Relaxed structures: InAs

In InAs, every In atom was replaced by Al or Ga. Each began in the structure of InAs, and the atoms and the lattice relaxed within its symmetry.

GaAs (P63mc), held on the lattice of InAs, relaxed in PBE (GPAW):
{"group": "P6_3mc", "cell": {"a": 4.356, "c": 7.158}, "sites": [["As", "2b", "1/3", "2/3", 0.3753], ["Ga", "2b", "1/3", "2/3", 0.0002]]}
